Crystal record: Dy2La5Ni2Bi (P4/mbm)

The starting structure is that of La7Ni2Zn (P4/mbm), with the La on one of its sites replaced by Dy, and Zn replaced by Bi.

Method
VASP relaxed the atoms and the lattice in PBE, with PBE PAW potentials (Ni_pv, La, Dy_3, Bi), a 520 eV cutoff, Gaussian smearing of 0.1 eV and 2×2×7 k-points along the computed cell's own vectors. The spins are collinear and spin–orbit coupling is left out, so no moment has an orbital part. An atom's moment is the part within a sphere round it, so the atoms' moments needn't add up to the cell's.

Computing times, on virtual CPUs of a shared server
Method | k-points | Work | Runs | Total CPU time
PBE (VASP) | 2×2×7 | 1 cell of 20 atoms, relaxed | 5 | 15 h
A total includes any relaxation, mostly from another method's geometry, and further runs for band edges, spin states, other properties or references, whose cells and meshes can differ.

The 4f electrons of Dy are frozen in the core, as in Dy³⁺, so no computed moment includes theirs. By Hund's rules the free ion has 10 μB, from spin and orbit together, and a crystal's field can lower that. The PBE formation energy is against the pure elements, each relaxed by the same method, and has no fitted corrections. In a test on known compounds, such values lay typically 0.05 eV per atom from measured enthalpies, and over 0.18 in one case of ten. It doesn't show whether the crystal is stable against other compounds.

Results
Property | Method and value
Net spin moment of the 20-atom cell, without the 4f electrons of Dy | PBE gives 0.00 μB
Formation energy | PBE gives −0.305 eV/atom
Volume | PBE gives 30.17 Å³ per atom

In PBE the state given has no atom with a moment of 0.1 μB or more, and no gap or one of under 0.1 eV. Its spins started with sizes of 1.5 μB on Ni. The crystal was first relaxed from a start with parallel spins, and two other patterns of signs were then tried at that geometry. Both ended with much the same moments as the first. An order that wasn't tried may lie lower. The relaxation kept the symmetry of the atoms and their starting spins. Any distortions of under 0.02 Å were then averaged out.

Structure
The crystal is tetragonal, P4/mbm (No. 127), with a = 12.308 Å, c = 3.983 Å. These and the sites are of the conventional cell, and the computed one has 20 atoms.

Element | Site | Position | Spin moment in PBE, without the 4f electrons of Dy (μB)
Ni | 4g | 0.3697, 0.1303, 0 | 0.00
La | 2c | 0, 1/2, 1/2 | 0.00
La | 8j | 0.2134, 0.0651, 1/2 | 0.00
Dy | 4g | 0.1797, 0.3203, 0 | 0.00
Bi | 2a | 0, 0, 0 | 0.00